Relaxed structures: SnGe

In SnGe, one Ge atom in 16 (next to 2 Ge and 2 Sn) was replaced by P, As or Sb. All runs used one cell of 32 atoms, in which the atoms and the lattice relaxed.

SnGe (P-4m2), relaxed in r2SCAN (our DFT code):
{"group": "P-4m2", "cell": {"a": 4.33, "c": 12.317}, "sites": [["Ge", "1b", 0.5, 0.5, 0], ["Ge", "1c", 0.5, 0.5, 0.5], ["Ge", "2g", 0, 0.5, 0.1088], ["Sn", "2e", 0, 0, 0.2331], ["Sn", "2g", 0, 0.5, 0.6243]]}

SnGe (P-4m2), relaxed in PBEsol (our DFT code):
{"group": "P-4m2", "cell": {"a": 4.319, "c": 12.291}, "sites": [["Ge", "1b", 0.5, 0.5, 0], ["Ge", "1c", 0.5, 0.5, 0.5], ["Ge", "2g", 0, 0.5, 0.1082], ["Sn", "2e", 0, 0, 0.2326], ["Sn", "2g", 0, 0.5, 0.6244]]}

SnGe (P-4m2), relaxed in AM05 (VASP):
{"group": "P-4m2", "cell": {"a": 4.337, "c": 12.337}, "sites": [["Ge", "1b", 0.5, 0.5, 0], ["Ge", "1c", 0.5, 0.5, 0.5], ["Ge", "2g", 0, 0.5, 0.1089], ["Sn", "2e", 0, 0, 0.2332], ["Sn", "2g", 0, 0.5, 0.6244]]}

SnGe (P-4m2), relaxed in BEEF-vdW (VASP):
{"group": "P-4m2", "cell": {"a": 4.425, "c": 12.617}, "sites": [["Ge", "1b", 0.5, 0.5, 0], ["Ge", "1c", 0.5, 0.5, 0.5], ["Ge", "2g", 0, 0.5, 0.1087], ["Sn", "2e", 0, 0, 0.2329], ["Sn", "2g", 0, 0.5, 0.6243]]}

SnGe (P-4m2), relaxed in HSE06 (our DFT code):
{"group": "P-4m2", "cell": {"a": 4.328, "c": 12.312}, "sites": [["Ge", "1b", 0.5, 0.5, 0], ["Ge", "1c", 0.5, 0.5, 0.5], ["Ge", "2g", 0, 0.5, 0.1093], ["Sn", "2e", 0, 0, 0.2337], ["Sn", "2g", 0, 0.5, 0.6243]]}

SnGe (P-4m2), relaxed in LDA (CP2K):
{"group": "P-4m2", "cell": {"a": 4.252, "c": 12.051}, "sites": [["Ge", "1b", 0.5, 0.5, 0], ["Ge", "1c", 0.5, 0.5, 0.5], ["Ge", "2g", 0, 0.5, 0.1095], ["Sn", "2e", 0, 0, 0.2342], ["Sn", "2g", 0, 0.5, 0.6247]]}

P substituting for Ge (next to 2 Ge and 2 Sn) in SnGe (P-4m2), 1 in 16, relaxed in r2SCAN (our DFT code):
32
Lattice="0 8.6961 0 -8.6755 0 0 4.3378 4.3481 12.2344" pbc="T T T"
Ge -6.507 2.17 0.018
Ge -6.507 6.526 0.018
Ge -4.327 2.202 1.313
Ge -0.011 2.202 1.313
Ge -4.327 6.494 1.313
Ge -0.011 6.494 1.313
Sn -4.302 8.696 2.805
Sn -0.036 8.696 2.805
Sn -4.317 4.348 2.873
Sn -0.02 4.348 2.873
Sn -6.507 8.696 4.525
Sn -6.507 4.348 4.587
Sn -2.169 8.696 4.596
Sn -2.169 4.348 4.657
Ge -6.507 6.538 6.081
Ge -6.507 10.854 6.081
Ge -2.169 6.554 6.158
Ge -2.169 10.838 6.158
Sn -4.37 6.522 7.648
Sn 0.032 6.522 7.648
Sn -4.37 10.87 7.648
Sn 0.032 10.87 7.648
Sn -4.336 4.348 9.385
Sn -0.001 4.348 9.385
Sn -4.362 8.696 9.412
Sn 0.024 8.696 9.412
Ge -2.169 4.348 10.913
Ge 2.169 4.348 10.891
P 2.169 8.696 10.922
Ge -2.169 8.696 10.955
Ge 2.169 6.539 12.199
Ge 2.169 10.853 12.199

P substituting for Ge (next to 2 Ge and 2 Sn) in SnGe (P-4m2), 1 in 16, relaxed in PBEsol (our DFT code):
32
Lattice="0 8.6781 0 -8.6571 0 0 4.3286 4.3391 12.1835" pbc="T T T"
Ge -6.493 2.164 0.016
Ge -6.493 6.514 0.016
Ge -4.317 2.203 1.302
Ge -0.012 2.203 1.302
Ge -4.317 6.475 1.302
Ge -0.012 6.475 1.302
Sn -4.283 8.678 2.781
Sn -0.045 8.678 2.781
Sn -4.306 4.339 2.864
Sn -0.023 4.339 2.864
Sn -6.493 8.678 4.487
Sn -6.493 4.339 4.57
Sn -2.164 4.339 4.647
Sn -2.164 8.678 4.579
Ge -6.493 6.531 6.049
Ge -6.493 10.825 6.049
Ge -2.164 6.543 6.139
Ge -2.164 10.813 6.139
Sn -4.365 6.512 7.619
Sn 0.036 6.512 7.619
Sn -4.365 10.845 7.619
Sn 0.036 10.845 7.619
Sn -4.33 4.339 9.348
Sn 0.001 4.339 9.348
Sn -4.355 8.678 9.381
Sn 0.026 8.678 9.381
Ge -2.164 4.339 10.87
Ge 2.164 4.339 10.857
Ge -2.164 8.678 10.916
P 2.164 8.678 10.881
Ge 2.164 6.534 12.146
Ge 2.164 10.822 12.146

P substituting for Ge (next to 2 Ge and 2 Sn) in SnGe (P-4m2), 1 in 16, relaxed in BEEF-vdW (VASP):
32
Lattice="0 8.8812 0 -8.8589 0 0 4.4295 4.4406 12.5172" pbc="T T T"
Ge -6.644 2.215 0.013
Ge -6.644 6.666 0.013
Ge -4.423 2.254 1.348
Ge -0.006 2.254 1.348
Ge -4.423 6.627 1.348
Ge -0.006 6.627 1.348
Sn -4.412 4.441 2.948
Sn -0.018 4.441 2.948
Sn -4.386 8.881 2.867
Sn -0.043 8.881 2.867
Sn -6.644 8.881 4.62
Sn -6.644 4.441 4.702
Sn -2.215 8.881 4.706
Sn -2.215 4.441 4.767
Ge -6.644 6.683 6.22
Ge -6.644 11.08 6.22
Ge -2.215 6.694 6.303
Ge -2.215 11.068 6.303
Sn -4.464 6.662 7.824
Sn 0.035 6.662 7.824
Sn -4.464 11.101 7.824
Sn 0.035 11.101 7.824
Sn -4.431 4.441 9.597
Sn 0.001 4.441 9.597
Sn -4.461 8.881 9.628
Sn 0.031 8.881 9.628
Ge 2.215 4.441 11.14
Ge -2.215 4.441 11.156
Ge -2.215 8.881 11.207
P 2.215 8.881 11.163
Ge 2.215 6.695 12.486
Ge 2.215 11.067 12.486

P substituting for Ge (next to 2 Ge and 2 Sn) in SnGe (P-4m2), 1 in 16, relaxed in HSE06 (our DFT code):
32
Lattice="0 8.6906 0 -8.6712 0 0 4.3356 4.3453 12.2371" pbc="T T T"
Ge -6.503 2.168 0.018
Ge -6.503 6.523 0.018
Ge -4.324 2.202 1.319
Ge -0.011 2.202 1.319
Ge -4.324 6.489 1.319
Ge -0.011 6.489 1.319
Sn -4.3 8.691 2.811
Sn -0.036 8.691 2.811
Sn -4.316 4.345 2.881
Sn -0.02 4.345 2.881
Sn -6.503 8.691 4.526
Sn -6.503 4.345 4.59
Sn -2.168 8.691 4.597
Sn -2.168 4.345 4.659
Ge -6.503 6.535 6.084
Ge -6.503 10.846 6.084
Ge -2.168 6.55 6.159
Ge -2.168 10.831 6.159
Sn -4.367 6.519 7.649
Sn 0.032 6.519 7.649
Sn -4.367 10.862 7.649
Sn 0.032 10.862 7.649
Sn -4.334 4.345 9.38
Sn -0.001 4.345 9.38
Sn -4.363 8.691 9.41
Sn 0.028 8.691 9.41
Ge -2.168 4.345 10.909
Ge 2.168 4.345 10.887
P 2.168 8.691 10.918
Ge -2.168 8.691 10.951
Ge 2.168 6.538 12.199
Ge 2.168 10.843 12.199

P substituting for Ge (next to 2 Ge and 2 Sn) in SnGe (P-4m2), 1 in 16, relaxed in LDA (CP2K):
32
Lattice="0 8.5438 0 -8.5257 0 0 4.2628 4.2719 11.9636" pbc="T T T"
Ge -6.394 2.131 0.017
Ge -6.394 6.413 0.017
Ge -4.252 2.165 1.291
Ge -0.011 2.165 1.291
Ge -4.252 6.379 1.291
Ge -0.011 6.379 1.291
Sn -4.243 4.272 2.822
Sn -0.02 4.272 2.822
Sn -4.226 8.544 2.753
Sn -0.037 8.544 2.753
Sn -6.394 8.544 4.416
Sn -6.394 4.272 4.48
Sn -2.131 4.272 4.549
Sn -2.131 8.544 4.489
Ge -6.394 6.425 5.946
Ge -6.394 10.663 5.946
Ge -2.131 6.44 6.022
Ge -2.131 10.648 6.022
Sn -4.294 6.409 7.484
Sn 0.031 6.409 7.484
Sn -4.294 10.679 7.484
Sn 0.031 10.679 7.484
Sn -4.263 4.272 9.165
Sn 0 4.272 9.165
Sn -4.282 8.544 9.19
Sn 0.019 8.544 9.19
Ge 2.131 4.272 10.645
Ge -2.131 4.272 10.663
Ge -2.131 8.544 10.707
P 2.131 8.544 10.676
Ge 2.131 6.422 11.93
Ge 2.131 10.666 11.93

As substituting for Ge (next to 2 Ge and 2 Sn) in SnGe (P-4m2), 1 in 16, relaxed in r2SCAN (our DFT code):
32
Lattice="0 8.7165 0 -8.6915 0 0 4.3457 4.3583 12.2754" pbc="T T T"
Ge -2.173 2.131 0.012
Ge -6.519 2.168 0.013
Ge -6.519 6.548 0.013
Ge -2.173 6.585 0.012
Ge -4.347 2.189 1.333
Ge 0.001 2.189 1.333
Ge -4.347 6.527 1.333
Ge 0.001 6.527 1.333
Sn -4.329 8.717 2.846
Sn -0.017 8.717 2.846
Sn -4.332 4.358 2.869
Sn -0.014 4.358 2.869
Sn -6.519 4.358 4.597
Sn -2.173 4.358 4.637
Sn -6.519 8.717 4.58
Sn -2.173 8.717 4.615
Ge -6.519 2.174 6.113
Ge -6.519 6.542 6.113
Ge -2.173 6.55 6.153
Ge -2.173 10.883 6.153
Sn -4.363 6.522 7.66
Sn 0.018 6.522 7.66
Sn -4.363 10.911 7.66
Sn 0.018 10.911 7.66
Sn -4.339 4.358 9.42
Sn -0.006 4.358 9.42
Sn -4.314 8.717 9.393
Sn -0.032 8.717 9.393
Ge 2.173 4.358 10.924
Ge -2.173 4.358 10.951
Ge -2.173 8.717 10.989
As 2.173 8.717 10.952

As substituting for Ge (next to 2 Ge and 2 Sn) in SnGe (P-4m2), 1 in 16, relaxed in PBEsol (our DFT code):
32
Lattice="0 8.6974 0 -8.6722 0 0 4.3361 4.3487 12.2289" pbc="T T T"
Ge -2.168 2.133 0.014
Ge -6.504 2.163 0.012
Ge -6.504 6.534 0.012
Ge -2.168 6.565 0.014
Ge -4.338 2.188 1.323
Ge 0.002 2.188 1.323
Ge -4.338 6.509 1.323
Ge 0.002 6.509 1.323
Sn -4.312 8.697 2.825
Sn -0.024 8.697 2.825
Sn -4.321 4.349 2.859
Sn -0.015 4.349 2.859
Sn -6.504 8.697 4.55
Sn -6.504 4.349 4.581
Sn -2.168 4.349 4.625
Sn -2.168 8.697 4.598
Ge -6.504 2.166 6.085
Ge -6.504 6.532 6.085
Ge -2.168 6.537 6.134
Ge -2.168 10.857 6.134
Sn -4.357 6.509 7.633
Sn 0.02 6.509 7.633
Sn -4.357 10.886 7.633
Sn 0.02 10.886 7.633
Sn -4.331 4.349 9.387
Sn -0.005 4.349 9.387
Sn -4.304 8.697 9.362
Sn -0.032 8.697 9.362
Ge -2.168 4.349 10.913
Ge 2.168 4.349 10.889
As 2.168 8.697 10.914
Ge -2.168 8.697 10.955

As substituting for Ge (next to 2 Ge and 2 Sn) in SnGe (P-4m2), 1 in 16, relaxed in BEEF-vdW (VASP):
32
Lattice="0 8.904 0 -8.8771 0 0 4.4385 4.452 12.5602" pbc="T T T"
Ge -6.658 2.214 0.009
Ge -2.219 2.185 0.019
Ge -6.658 6.69 0.009
Ge -2.219 6.719 0.019
Ge -4.444 2.239 1.37
Ge 0.006 2.239 1.37
Ge -4.444 6.665 1.37
Ge 0.006 6.665 1.37
Sn -4.425 4.452 2.943
Sn -0.013 4.452 2.943
Sn -4.417 8.904 2.912
Sn -0.022 8.904 2.912
Sn -6.658 4.452 4.708
Sn -2.219 4.452 4.749
Sn -6.658 8.904 4.68
Sn -2.219 8.904 4.725
Ge -6.658 2.218 6.251
Ge -6.658 6.686 6.251
Ge -2.219 6.692 6.299
Ge -2.219 11.116 6.299
Sn -4.459 6.662 7.837
Sn 0.02 6.662 7.837
Sn -4.459 11.146 7.837
Sn 0.02 11.146 7.837
Sn -4.434 4.452 9.633
Sn -0.004 4.452 9.633
Sn -4.407 8.904 9.606
Sn -0.032 8.904 9.606
Ge -2.219 4.452 11.196
Ge 2.219 4.452 11.174
Ge -2.219 8.904 11.241
As 2.219 8.904 11.196

As substituting for Ge (next to 2 Ge and 2 Sn) in SnGe (P-4m2), 1 in 16, relaxed in HSE06 (our DFT code):
32
Lattice="0 8.7111 0 -8.6871 0 0 4.3435 4.3555 12.2791" pbc="T T T"
Ge -2.172 2.133 0.009
Ge -6.515 2.167 0.014
Ge -6.515 6.544 0.014
Ge -2.172 6.578 0.009
Ge -4.344 2.188 1.339
Ge 0.001 2.188 1.339
Ge -4.344 6.523 1.339
Ge 0.001 6.523 1.339
Sn -4.33 4.356 2.877
Sn -0.013 4.356 2.877
Sn -4.327 8.711 2.853
Sn -0.017 8.711 2.853
Sn -6.515 4.356 4.601
Sn -2.172 4.356 4.639
Sn -6.515 8.711 4.583
Sn -2.172 8.711 4.616
Ge -6.515 2.173 6.116
Ge -6.515 6.538 6.116
Ge -2.172 6.547 6.155
Ge -2.172 10.875 6.155
Sn -4.361 6.518 7.662
Sn 0.018 6.518 7.662
Sn -4.361 10.904 7.662
Sn 0.018 10.904 7.662
Sn -4.337 4.356 9.416
Sn -0.007 4.356 9.416
Sn -4.315 8.711 9.391
Sn -0.029 8.711 9.391
Ge -2.172 4.356 10.948
Ge 2.172 4.356 10.92
As 2.172 8.711 10.95
Ge -2.172 8.711 10.986

As substituting for Ge (next to 2 Ge and 2 Sn) in SnGe (P-4m2), 1 in 16, relaxed in LDA (CP2K):
32
Lattice="0 8.5633 0 -8.5396 0 0 4.2698 4.2817 12.0094" pbc="T T T"
Ge -6.405 2.13 0.012
Ge -2.135 2.089 0.015
Ge -6.405 6.433 0.012
Ge -2.135 6.474 0.015
Ge -4.272 2.151 1.311
Ge 0.002 2.151 1.311
Ge -4.272 6.412 1.311
Ge 0.002 6.412 1.311
Sn -4.257 4.282 2.819
Sn -0.013 4.282 2.819
Sn -4.253 8.563 2.796
Sn -0.017 8.563 2.796
Sn -6.405 4.282 4.492
Sn -2.135 4.282 4.531
Sn -6.405 8.563 4.476
Sn -2.135 8.563 4.509
Ge -6.405 2.136 5.98
Ge -6.405 6.427 5.98
Ge -2.135 6.436 6.02
Ge -2.135 10.691 6.02
Sn -4.287 6.408 7.499
Sn 0.017 6.408 7.499
Sn -4.287 10.719 7.499
Sn 0.017 10.719 7.499
Sn -4.263 4.282 9.203
Sn -0.007 4.282 9.203
Sn -4.237 8.563 9.175
Sn -0.033 8.563 9.175
Ge -2.135 4.282 10.707
Ge 2.135 4.282 10.68
Ge -2.135 8.563 10.743
As 2.135 8.563 10.712

Sb substituting for Ge (next to 2 Ge and 2 Sn) in SnGe (P-4m2), 1 in 16, relaxed in r2SCAN (our DFT code):
32
Lattice="0 8.7507 0 -8.7326 0 0 4.3663 4.3753 12.3345" pbc="T T T"
Ge -6.549 2.166 0.007
Ge -6.549 6.585 0.007
Ge -2.183 2.058 0.099
Ge -2.183 6.693 0.099
Ge -4.393 2.174 1.365
Ge 0.027 2.174 1.365
Ge -4.393 6.577 1.365
Ge 0.027 6.577 1.365
Sn -4.369 4.375 2.867
Sn 0.003 4.375 2.867
Sn -4.375 8.751 2.903
Sn 0.009 8.751 2.903
Sn -6.549 4.375 4.621
Sn -2.183 4.375 4.602
Sn -2.183 8.751 4.639
Sn -6.549 8.751 4.655
Ge -2.183 2.205 6.141
Ge -2.183 6.546 6.141
Ge -6.549 2.195 6.159
Ge -6.549 6.555 6.159
Sn -4.361 6.517 7.673
Sn -0.005 6.517 7.673
Sn -4.361 10.984 7.673
Sn -0.005 10.984 7.673
Sn -4.224 8.751 9.347
Sn -0.142 8.751 9.347
Sn -4.355 4.375 9.475
Sn -0.011 4.375 9.475
Ge -2.183 4.375 11.008
Ge 2.183 4.375 10.98
Ge -2.183 8.751 11.048
Sb 2.183 8.751 10.983

Sb substituting for Ge (next to 2 Ge and 2 Sn) in SnGe (P-4m2), 1 in 16, relaxed in PBEsol (our DFT code):
32
Lattice="0 8.7312 0 -8.7096 0 0 4.3548 4.3656 12.2896" pbc="T T T"
Ge -6.532 2.161 0.007
Ge -6.532 6.571 0.007
Ge -2.177 2.055 0.1
Ge -2.177 6.676 0.1
Ge -4.382 2.172 1.357
Ge 0.027 2.172 1.357
Ge -4.382 6.56 1.357
Ge 0.027 6.56 1.357
Sn -4.358 4.366 2.855
Sn 0.003 4.366 2.855
Sn -4.36 8.731 2.887
Sn 0.006 8.731 2.887
Sn -6.532 4.366 4.605
Sn -2.177 4.366 4.586
Sn -6.532 8.731 4.632
Sn -2.177 8.731 4.623
Ge -6.532 2.189 6.134
Ge -2.177 2.2 6.119
Ge -6.532 6.542 6.134
Ge -2.177 6.532 6.119
Sn -4.35 6.502 7.646
Sn -0.004 6.502 7.646
Sn -4.35 10.961 7.646
Sn -0.004 10.961 7.646
Sn -4.21 8.731 9.314
Sn -0.145 8.731 9.314
Sn -4.343 4.366 9.443
Sn -0.012 4.366 9.443
Ge 2.177 4.366 10.942
Sb 2.177 8.731 10.944
Ge -2.177 4.366 10.972
Ge -2.177 8.731 11.018

Sb substituting for Ge (next to 2 Ge and 2 Sn) in SnGe (P-4m2), 1 in 16, relaxed in AM05 (VASP):
32
Lattice="0 8.763 0 -8.7439 0 0 4.3719 4.3815 12.3474" pbc="T T T"
Ge -6.558 2.169 0.007
Ge -6.558 6.594 0.007
Ge -2.186 2.066 0.099
Ge -2.186 6.697 0.099
Ge -4.399 2.18 1.371
Ge 0.027 2.18 1.371
Ge -4.399 6.582 1.371
Ge 0.027 6.582 1.371
Sn -4.374 4.381 2.879
Sn 0.002 4.381 2.879
Sn -4.377 8.763 2.907
Sn 0.005 8.763 2.907
Sn -6.558 4.381 4.628
Sn -2.186 4.381 4.611
Sn -2.186 8.763 4.645
Sn -6.558 8.763 4.652
Ge -2.186 2.206 6.15
Ge -2.186 6.557 6.15
Ge -6.558 2.196 6.163
Ge -6.558 6.567 6.163
Sn -4.368 6.527 7.681
Sn -0.004 6.527 7.681
Sn -4.368 10.999 7.681
Sn -0.004 10.999 7.681
Sn -4.23 8.763 9.353
Sn -0.142 8.763 9.353
Sn -4.361 4.381 9.479
Sn -0.011 4.381 9.479
Ge -2.186 4.381 11.014
Ge 2.186 4.381 10.986
Sb 2.186 8.763 10.99
Ge -2.186 8.763 11.059

Sb substituting for Ge (next to 2 Ge and 2 Sn) in SnGe (P-4m2), 1 in 16, relaxed in BEEF-vdW (VASP):
32
Lattice="0 8.9367 0 -8.9173 0 0 4.4586 4.4684 12.6207" pbc="T T T"
Ge -6.688 2.211 0.006
Ge -6.688 6.726 0.006
Ge -2.229 2.112 0.099
Ge -2.229 6.825 0.099
Ge -4.485 2.225 1.404
Ge 0.027 2.225 1.404
Ge -4.485 6.712 1.404
Ge 0.027 6.712 1.404
Sn -4.461 4.468 2.943
Sn 0.002 4.468 2.943
Sn -4.462 8.937 2.97
Sn 0.004 8.937 2.97
Sn -6.688 4.468 4.732
Sn -2.229 4.468 4.714
Sn -6.688 8.937 4.755
Sn -2.229 8.937 4.751
Ge -6.688 2.24 6.299
Ge -2.229 2.252 6.287
Ge -6.688 6.697 6.299
Ge -2.229 6.684 6.287
Sn -4.455 6.656 7.851
Sn -0.003 6.656 7.851
Sn -4.455 11.218 7.851
Sn -0.003 11.218 7.851
Sn -4.315 8.937 9.56
Sn -0.144 8.937 9.56
Sn -4.449 4.468 9.69
Sn -0.01 4.468 9.69
Ge 2.229 4.468 11.232
Sb 2.229 8.937 11.226
Ge -2.229 4.468 11.255
Ge -2.229 8.937 11.299

Sb substituting for Ge (next to 2 Ge and 2 Sn) in SnGe (P-4m2), 1 in 16, relaxed in HSE06 (our DFT code):
32
Lattice="0 8.7455 0 -8.7285 0 0 4.3642 4.3728 12.3368" pbc="T T T"
Ge -6.546 2.165 0.007
Ge -6.546 6.58 0.007
Ge -2.182 2.061 0.096
Ge -2.182 6.685 0.096
Ge -4.391 2.175 1.37
Ge 0.026 2.175 1.37
Ge -4.391 6.571 1.37
Ge 0.026 6.571 1.37
Sn -4.366 4.373 2.876
Sn 0.002 4.373 2.876
Sn -4.372 8.746 2.907
Sn 0.008 8.746 2.907
Sn -6.546 4.373 4.623
Sn -2.182 4.373 4.607
Sn -2.182 8.746 4.64
Sn -6.546 8.746 4.653
Ge -2.182 2.202 6.144
Ge -2.182 6.544 6.144
Ge -6.546 2.193 6.159
Ge -6.546 6.552 6.159
Sn -4.36 6.515 7.675
Sn -0.004 6.515 7.675
Sn -4.36 10.976 7.675
Sn -0.004 10.976 7.675
Sn -4.227 8.746 9.347
Sn -0.137 8.746 9.347
Sn -4.353 4.373 9.469
Sn -0.011 4.373 9.469
Ge -2.182 4.373 11.003
Ge 2.182 4.373 10.974
Ge -2.182 8.746 11.043
Sb 2.182 8.746 10.981

Sb substituting for Ge (next to 2 Ge and 2 Sn) in SnGe (P-4m2), 1 in 16, relaxed in LDA (CP2K):
32
Lattice="0 8.596 0 -8.5792 0 0 4.2896 4.298 12.0657" pbc="T T T"
Ge -6.434 2.127 0.006
Ge -6.434 6.469 0.006
Ge -2.145 2.013 0.103
Ge -2.145 6.583 0.103
Ge -4.319 2.135 1.342
Ge 0.029 2.135 1.342
Ge -4.319 6.461 1.342
Ge 0.029 6.461 1.342
Sn -4.293 4.298 2.815
Sn 0.003 4.298 2.815
Sn -4.299 8.596 2.852
Sn 0.01 8.596 2.852
Sn -6.434 4.298 4.514
Sn -2.145 4.298 4.494
Sn -6.434 8.596 4.55
Sn -2.145 8.596 4.531
Ge -6.434 2.157 6.025
Ge -2.145 2.166 6.005
Ge -6.434 6.439 6.025
Ge -2.145 6.43 6.005
Sn -4.284 6.403 7.511
Sn -0.006 6.403 7.511
Sn -4.284 10.789 7.511
Sn -0.006 10.789 7.511
Sn -4.15 8.596 9.13
Sn -0.139 8.596 9.13
Sn -4.277 4.298 9.256
Sn -0.013 4.298 9.256
Ge 2.145 4.298 10.73
Sb 2.145 8.596 10.741
Ge -2.145 4.298 10.762
Ge -2.145 8.596 10.801
